Relaxed structures: Zr2Ir3Ni3

The amount of Fe in Zr2Ir3Ni3 was varied, by putting it in place of one Ir atom (site 3 of 3) in cells of 32 and 16 atoms. In each cell the atoms and the lattice relaxed.

Fe substituting for Ir (site 3 of 3) in Zr2Ir3Ni3 (Pmmm), 8.33% Fe, spin-polarized, relaxed in r2SCAN:
{"group": "Fmmm", "cell": {"a": 7.761, "b": 15.205, "c": 15.503}, "sites": [["Fe", "4b", 0, 0, 0.5], ["Ir", "4a", 0, 0, 0], ["Ir", "8c", 0, 0.25, 0.25], ["Ir", "8h", 0, 0.2486, 0.5], ["Ir", "8i", 0, 0, 0.2502], ["Ir", "16n", 0.2461, 0, 0.3769], ["Ni", "16j", 0.25, 0.25, 0.1253], ["Ni", "16m", 0, 0.1264, 0.1251], ["Ni", "16m", 0, 0.1266, 0.3756], ["Zr", "16k", 0.25, 0.1262, 0.25], ["Zr", "16o", 0.2469, 0.1272, 0]]}

Fe substituting for Ir (site 3 of 3) in Zr2Ir3Ni3 (Pmmm), 8.33% Fe, spin-polarized, relaxed in PBEsol:
{"group": "Fmmm", "cell": {"a": 7.694, "b": 15.215, "c": 15.28}, "sites": [["Fe", "4b", 0, 0, 0.5], ["Ir", "4a", 0, 0, 0], ["Ir", "8c", 0, 0.25, 0.25], ["Ir", "8h", 0, 0.2499, 0], ["Ir", "8i", 0, 0, 0.2497], ["Ir", "16n", 0.2451, 0, 0.3771], ["Ni", "16j", 0.25, 0.25, 0.1251], ["Ni", "16m", 0, 0.1253, 0.1248], ["Ni", "16m", 0, 0.1262, 0.3756], ["Zr", "16k", 0.25, 0.1269, 0.25], ["Zr", "16o", 0.2497, 0.1273, 0.5]]}

Fe substituting for Ir (site 3 of 3) in Zr2Ir3Ni3 (Pmmm), 16.7% Fe, spin-polarized, relaxed in r2SCAN:
{"group": "Fmmm", "cell": {"a": 7.698, "b": 7.754, "c": 15.276}, "sites": [["Fe", "4b", 0, 0, 0.5], ["Ir", "4a", 0, 0, 0], ["Ir", "8e", 0.25, 0.25, 0], ["Ir", "8i", 0, 0, 0.2524], ["Ni", "8f", 0.25, 0.25, 0.25], ["Ni", "16n", 0.2472, 0, 0.3736], ["Zr", "16m", 0, 0.2448, 0.1274]]}

Fe substituting for Ir (site 3 of 3) in Zr2Ir3Ni3 (Pmmm), 16.7% Fe, spin-polarized, relaxed in PBEsol:
{"group": "Fmmm", "cell": {"a": 7.612, "b": 7.666, "c": 15.252}, "sites": [["Fe", "4b", 0, 0, 0.5], ["Ir", "4a", 0, 0, 0], ["Ir", "8e", 0.25, 0.25, 0], ["Ir", "8i", 0, 0, 0.2509], ["Ni", "8f", 0.25, 0.25, 0.25], ["Ni", "16n", 0.2487, 0, 0.3742], ["Zr", "16m", 0, 0.2491, 0.1271]]}

Fe substituting for Ir (site 3 of 3) in Zr2Ir3Ni3 (Pmmm), 16.7% Fe, spin-polarized, relaxed in HSE06:
{"group": "Fmmm", "cell": {"a": 7.713, "b": 7.831, "c": 15.153}, "sites": [["Fe", "4b", 0, 0, 0.5], ["Ir", "4a", 0, 0, 0], ["Ir", "8e", 0.25, 0.25, 0], ["Ir", "8i", 0, 0, 0.2541], ["Ni", "8f", 0.25, 0.25, 0.25], ["Ni", "16n", 0.2469, 0, 0.3736], ["Zr", "16m", 0, 0.2405, 0.1272]]}

Fe substituting for Ir (site 3 of 3) in Zr2Ir3Ni3 (Pmmm), 16.7% Fe, spin-polarized, relaxed in HISS:
{"group": "Fmmm", "cell": {"a": 7.76, "b": 8.04, "c": 14.85}, "sites": [["Fe", "4b", 0, 0, 0.5], ["Ir", "4a", 0, 0, 0], ["Ir", "8e", 0.25, 0.25, 0], ["Ir", "8i", 0, 0, 0.2546], ["Ni", "8f", 0.25, 0.25, 0.25], ["Ni", "16n", 0.2473, 0, 0.3731], ["Zr", "16m", 0, 0.2395, 0.1271]]}
